Relaxed structures: LiTi3S6

One point defect at a time was put into LiTi3S6: Ti-on-Li antisite; S vacancy (site 3 of 3). The perfect cell has 40 atoms. Its lattice was held, and the atoms relaxed.

A neutral Ti-on-Li antisite in LiTi3S6 (P-3m1), 40-atom cell, relaxed in PBE+D3(BJ):
{"group": "P-3m1", "cell": {"a": 6.732, "c": 17.149}, "sites": [["Li", "3f", 0, 0.5, 0.5], ["S", "2d", "1/3", "2/3", 0.2439], ["S", "2d", "1/3", "2/3", 0.5888], ["S", "2d", "1/3", "2/3", 0.9168], ["S", "6i", 0.1659, 0.3318, 0.7591], ["S", "6i", 0.1667, 0.3333, 0.0833], ["S", "6i", 0.167, 0.3339, 0.413], ["Ti", "1a", 0, 0, 0], ["Ti", "1b", 0, 0, 0.5], ["Ti", "2c", 0, 0, 0.325], ["Ti", "3e", 0, 0.5, 0], ["Ti", "6i", 0.0068, 0.5034, 0.678]]}

A neutral S vacancy (site 3 of 3) in LiTi3S6 (P-3m1), 40-atom cell, relaxed in PBE+D3(BJ):
{"group": "P3m1", "cell": {"a": 6.732, "c": 17.149}, "sites": [["Li", "1b", "1/3", "2/3", 0.5013], ["Li", "3d", 0.3404, 0.1702, 0.5013], ["S", "1a", 0, 0, 0.0831], ["S", "1a", 0, 0, 0.7606], ["S", "1c", "2/3", "1/3", 0.2374], ["S", "1c", "2/3", "1/3", 0.5913], ["S", "1c", "2/3", "1/3", 0.9167], ["S", "3d", 0.0002, 0.5001, 0.0832], ["S", "3d", 0.0014, 0.5007, 0.7599], ["S", "3d", 0.1653, 0.3306, 0.5895], ["S", "3d", 0.1655, 0.3309, 0.2421], ["S", "3d", 0.1667, 0.3334, 0.9167], ["S", "3d", 0.5006, 0.0012, 0.41], ["Ti", "1b", "1/3", "2/3", 0.3225], ["Ti", "1b", "1/3", "2/3", 0.6776], ["Ti", "1b", "1/3", "2/3", 0.9997], ["Ti", "3d", 0.3329, 0.1665, 0.679], ["Ti", "3d", 0.3333, 0.1666, 0.9998], ["Ti", "3d", 0.3449, 0.1725, 0.3188]]}
